Relaxed structures: Fe2CoNi

Films of Fe2CoNi with (100) faces were cut to different thicknesses. Each has the bulk's composition, and bare surfaces. The in-plane lattice was held at the bulk's, and all atoms relaxed.

The (100) surface of Fe2CoNi (I-4m2), 3.5 Å film, spin-polarized, relaxed in PBEsol (Quantum ESPRESSO):
8
Lattice="3.4687 0 0 0 7.2121 0 0 0 14.7332" pbc="T T F"
Fe 0 5.236 6.416
Fe 1.734 0.17 6.45
Ni 0 1.912 6.707
Co 1.734 3.499 6.768
Ni 1.734 5.518 8.026
Co 0 7.105 7.965
Fe 1.734 1.63 8.317
Fe 0 3.776 8.283

The (100) surface of Fe2CoNi (I-4m2), 5.2 Å film, spin-polarized, relaxed in PBEsol (Quantum ESPRESSO):
12
Lattice="3.4687 0 0 0 7.2121 0 0 0 16.4664" pbc="T T F"
Fe 0 5.352 6.453
Fe 1.734 0.021 6.56
Ni 0 1.82 6.585
Co 1.734 3.619 6.553
Fe 1.734 1.811 8.233
Fe 0 3.656 8.233
Ni 1.734 5.41 8.233
Co 0 7.165 8.233
Fe 1.734 0.021 9.907
Ni 0 1.82 9.881
Co 1.734 3.619 9.913
Fe 0 5.352 10.014

The (100) surface of Fe2CoNi (I-4m2), 6.9 Å film, spin-polarized, relaxed in PBEsol (Quantum ESPRESSO):
16
Lattice="3.4687 0 0 0 7.2121 0 0 0 18.1997" pbc="T T F"
Fe 0 5.327 6.457
Fe 1.734 0.011 6.559
Ni 0 1.843 6.56
Co 1.734 3.62 6.584
Fe 1.734 1.818 8.221
Ni 1.734 5.406 8.24
Co 0 7.195 8.183
Fe 0 3.629 8.265
Fe 1.734 0.023 9.935
Ni 0 1.8 9.959
Co 1.734 3.589 10.017
Fe 0 5.424 9.978
Co 0 0.014 11.616
Fe 0 3.617 11.641
Ni 1.734 5.45 11.64
Fe 1.734 1.721 11.742
